Relaxed structures: SrAg2Ga3

In SrAg2Ga3, every Sr atom was replaced by Ca or Ba. Each began in the structure of SrAg2Ga3, and the atoms and the lattice relaxed within its symmetry.

SrAg2Ga3 (P6/mmm), relaxed in PBEsol (GPAW):
{"group": "P6/mmm", "cell": {"a": 5.577, "c": 4.393}, "sites": [["Ag", "2c", "1/3", "2/3", 0], ["Ga", "3g", 0, 0.5, 0.5], ["Sr", "1a", 0, 0, 0]]}

BaAg2Ga3 (P6/mmm), relaxed in r2SCAN (VASP):
{"group": "P6/mmm", "cell": {"a": 5.753, "c": 4.483}, "sites": [["Ag", "2c", "1/3", "2/3", 0], ["Ba", "1a", 0, 0, 0], ["Ga", "3g", 0, 0.5, 0.5]]}

CaAg2Ga3 (P6/mmm), held on the lattice of SrAg2Ga3, relaxed in r2SCAN (VASP):
{"group": "P6/mmm", "cell": {"a": 5.608, "c": 4.439}, "sites": [["Ag", "2c", "1/3", "2/3", 0], ["Ca", "1a", 0, 0, 0], ["Ga", "3g", 0, 0.5, 0.5]]}

CaAg2Ga3 (P6/mmm), held on the lattice of SrAg2Ga3, relaxed in PBEsol (GPAW):
{"group": "P6/mmm", "cell": {"a": 5.577, "c": 4.393}, "sites": [["Ag", "2c", "1/3", "2/3", 0], ["Ca", "1a", 0, 0, 0], ["Ga", "3g", 0, 0.5, 0.5]]}
